Relaxed structures: CaAu6Zn6

In CaAu6Zn6, one Zn atom in 12 (site 2 of 2) was replaced by Ga or Ag. All runs used one cell of 26 atoms, in which the atoms and the lattice relaxed.

CaAu6Zn6 (C2/m), relaxed in HSE06:
{"group": "C2/m", "cell": {"a": 10.431, "b": 9.357, "c": 5.214, "beta": 119.64}, "sites": [["Au", "4g", 0, 0.3445, 0], ["Au", "4h", 0, 0.1841, 0.5], ["Au", "4i", 0.1607, 0.5, 0.6645], ["Ca", "2a", 0, 0, 0], ["Zn", "4e", 0.25, 0.25, 0], ["Zn", "4f", 0.25, 0.25, 0.5], ["Zn", "4i", 0.2353, 0, 0.7324]]}

Ga substituting for Zn (site 2 of 2) in CaAu6Zn6 (C2/m), 1 in 12, relaxed in r2SCAN:
26
Lattice="-2.5793 4.4664 -4.6439 2.5962 -4.4885 -4.6749 -7.837 -4.504 4.663" pbc="T T T"
Zn 1.304 -2.258 -6.985
Ca 2.589 -4.486 -4.675
Zn -5.206 -2.382 -4.683
Zn -0.024 -2.36 -4.666
Au -2.624 -1.495 -4.669
Au -2.567 1.455 -4.641
Au -5.212 -0.023 -3.183
Au -0.001 -0.006 -3.193
Au -5.212 -4.51 -2.991
Au -0.01 -4.493 -2.991
Ga -6.514 -2.272 -2.323
Zn -3.883 -2.265 -2.335
Zn -1.306 -2.254 -2.333
Zn 1.271 -2.242 -2.33
Zn -3.894 2.224 -2.317
Au -7.817 -0.034 -1.655
Au -2.602 -0.014 -1.675
Au -7.816 -4.522 -1.463
Au -2.611 -4.501 -1.473
Au -5.251 -5.98 -0.019
Au -5.198 -3.032 0.017
Zn -7.822 -2.163 0.037
Zn -2.588 -2.147 0.001
Ca -5.201 -0.021 0.01
Zn -6.523 -2.261 2.336
Zn -3.916 -2.25 2.319

Ga substituting for Zn (site 2 of 2) in CaAu6Zn6 (C2/m), 1 in 12, relaxed in PBEsol:
26
Lattice="-2.5652 4.4612 -4.5952 2.5744 -4.4868 -4.6251 -7.7283 -4.4695 4.6056" pbc="T T T"
Zn 1.289 -2.257 -6.912
Zn -5.124 -2.39 -4.638
Zn -0.004 -2.387 -4.618
Au -2.573 -1.454 -4.622
Au -2.564 1.424 -4.593
Au -5.147 -0.01 -3.17
Au 0.003 -0.007 -3.177
Au -5.143 -4.486 -2.934
Au -0.002 -4.484 -2.926
Zn -3.833 -2.251 -2.315
Ga -6.433 -2.25 -2.305
Zn -1.286 -2.245 -2.31
Zn 1.26 -2.24 -2.305
Zn -3.856 2.229 -2.295
Au -7.723 -0.014 -1.675
Au -2.57 -0.007 -1.694
Au -7.718 -4.489 -1.44
Au -2.575 -4.484 -1.442
Au -5.154 -5.918 -0.026
Au -5.147 -3.042 0.011
Zn -7.741 -2.109 0.029
Zn -2.568 -2.104 -0.002
Ca -5.138 -0.006 0.007
Ca -0.009 0.002 -0.002
Zn -6.438 -2.237 2.305
Zn -3.861 -2.234 2.292

Ga substituting for Zn (site 2 of 2) in CaAu6Zn6 (C2/m), 1 in 12, relaxed in HSE06:
26
Lattice="-2.5934 4.5087 -4.6707 2.5961 -4.5313 -4.6942 -7.8611 -4.5524 4.6739" pbc="T T T"
Zn 1.298 -2.279 -7.016
Ca 2.589 -4.529 -4.696
Zn -5.235 -2.437 -4.713
Zn -0.035 -2.403 -4.691
Au -2.651 -1.482 -4.695
Au -2.574 1.438 -4.669
Au -5.23 -0.03 -3.217
Au -5.247 -4.555 -2.973
Au -0.022 -4.537 -2.97
Ga -6.543 -2.298 -2.345
Zn -3.906 -2.288 -2.347
Zn -1.316 -2.277 -2.346
Zn 1.275 -2.265 -2.346
Zn -3.91 2.243 -2.335
Au -7.839 -0.041 -1.717
Au -2.609 -0.016 -1.722
Au -7.855 -4.567 -1.472
Au -2.634 -4.547 -1.47
Au -5.268 -6.013 -0.026
Au -5.224 -3.093 0.007
Zn -7.85 -2.16 0.024
Zn -2.596 -2.15 -0.002
Ca -5.22 -0.025 0.003
Au -7.859 -4.558 1.452
Zn -6.544 -2.287 2.338
Zn -3.929 -2.274 2.323

Ag substituting for Zn (site 2 of 2) in CaAu6Zn6 (C2/m), 1 in 12, relaxed in r2SCAN:
26
Lattice="-2.6047 4.5219 -4.6494 2.6437 -4.5234 -4.673 -7.8295 -4.4852 4.6937" pbc="T T T"
Ca 0.027 0.009 -9.291
Zn -3.862 -2.241 -6.944
Au -0.005 -0.066 -6.09
Zn 0.037 -2.399 -4.656
Au -2.629 1.487 -4.652
Zn -5.177 -2.294 -4.631
Au -2.549 -1.47 -4.648
Au -0.01 -0.008 -3.176
Au -5.173 0.083 -3.21
Au -5.123 -4.548 -3.021
Au 0.037 -4.509 -2.967
Zn -1.316 2.258 -2.357
Zn -3.877 -2.265 -2.329
Zn -1.287 -2.253 -2.325
Ag -6.504 -2.234 -2.303
Zn 1.303 -2.24 -2.322
Zn -3.911 2.27 -2.314
Au -2.61 0.004 -1.684
Au -7.884 0.079 -1.585
Au -2.563 -4.497 -1.475
Au -5.244 -5.954 -0.066
Zn -7.83 -2.175 0.025
Zn -2.611 -2.106 0.005
Ca -5.205 0.007 -0.01
Au -5.159 -3.036 0.109
Zn -6.523 -2.233 2.358

Ag substituting for Zn (site 2 of 2) in CaAu6Zn6 (C2/m), 1 in 12, relaxed in PBEsol:
26
Lattice="-2.5746 4.5084 -4.589 2.6134 -4.5173 -4.6198 -7.7398 -4.472 4.6332" pbc="T T T"
Ca 0.029 0.002 -9.182
Zn -3.82 -2.235 -6.86
Au 0.016 -0.072 -6.008
Zn 0.034 -2.425 -4.604
Zn -5.12 -2.321 -4.576
Au -2.519 -1.437 -4.593
Au -2.6 1.447 -4.594
Au -0.008 -0.01 -3.154
Au -5.134 0.081 -3.178
Au -5.073 -4.539 -2.949
Au 0.041 -4.5 -2.898
Zn -3.833 -2.262 -2.299
Ag -6.429 -2.231 -2.277
Zn -1.272 -2.25 -2.299
Zn 1.289 -2.237 -2.299
Zn -1.299 2.244 -2.327
Zn -3.866 2.263 -2.283
Au -2.585 0.001 -1.7
Au -7.785 0.077 -1.604
Au -2.536 -4.489 -1.444
Au -5.186 -5.91 -0.065
Zn -7.738 -2.142 0.023
Zn -2.578 -2.074 0.006
Ca -5.148 0.007 -0.005
Au -5.097 -3.061 0.1
Zn -6.449 -2.227 2.328

Ag substituting for Zn (site 2 of 2) in CaAu6Zn6 (C2/m), 1 in 12, relaxed in HSE06:
26
Lattice="-2.6173 4.5687 -4.6722 2.6554 -4.5712 -4.6963 -7.8622 -4.5299 4.7157" pbc="T T T"
Ca 0.032 0.008 -9.34
Zn -3.881 -2.259 -6.982
Au 0.005 -0.067 -6.11
Zn 0.037 -2.444 -4.681
Zn -5.202 -2.344 -4.652
Au -2.559 -1.457 -4.672
Au -2.643 1.474 -4.674
Au -0.014 -0.008 -3.205
Au -5.206 0.084 -3.237
Au -5.15 -4.594 -2.992
Au 0.042 -4.554 -2.948
Zn -1.321 2.276 -2.365
Ag -6.532 -2.256 -2.316
Zn -3.899 -2.287 -2.336
Zn -1.292 -2.276 -2.337
Zn 1.314 -2.265 -2.338
Zn -3.929 2.294 -2.325
Au -2.626 0.003 -1.726
Au -7.914 0.081 -1.639
Au -2.57 -4.544 -1.469
Au -5.264 -5.988 -0.062
Zn -7.862 -2.169 0.021
Zn -2.622 -2.107 0.007
Ca -5.234 0.009 -0.007
Au -5.182 -3.094 0.103
Zn -6.551 -2.255 2.369
